Relaxed structures: InSb3Se3Te3

Sheets with different numbers of (001) layers were taken from layered InSb3Se3Te3, stacked as in the bulk. Indices refer to the conventional cell of the ordered crystal (P1). Each sheet stands free in vacuum, and its atoms and in-plane lattice relaxed.

A sheet of InSb3Se3Te3 (Pm), 1 layer, relaxed in PBE+D3(BJ) (GPAW):
10
Lattice="4.1208 0 0 0.0001 7.0924 0 0 0 20.0899" pbc="T T F"
Te 0 4.786 6.476
Se 2.06 1.151 6.61
Sb 0 2.297 8.18
Sb 2.061 5.998 8.196
Se 0 0.066 10.149
Te 2.06 3.496 10.103
In 2.06 1.103 11.957
Sb 0 4.773 12.092
Se 2.06 5.943 13.523
Te 0 2.303 13.626

A sheet of InSb3Se3Te3 (Pm), 2 layers, relaxed in PBE+D3(BJ) (GPAW):
20
Lattice="4.1326 -0.0001 0 -0.0002 7.1125 0 0 0 29.6838" pbc="T T F"
Te 4.131 4.798 6.464
Se 2.065 1.151 6.594
Sb 4.131 2.285 8.154
Sb 2.065 5.998 8.178
Se 4.131 0.067 10.132
Te 2.065 3.497 10.074
In 2.065 1.066 11.943
Sb 4.131 4.762 12.033
Se 2.065 5.899 13.503
Te 4.132 2.307 13.587
Te 0.001 6.921 16.109
Se 2.067 3.343 16.224
Sb 2.067 1.059 17.804
Sb 0.001 4.447 17.827
Te 2.067 5.681 19.711
Se 0.001 2.218 19.784
In 2.068 3.242 21.565
Sb 0.001 6.936 21.711
Se 2.068 0.986 23.139
Te 0.002 4.451 23.225
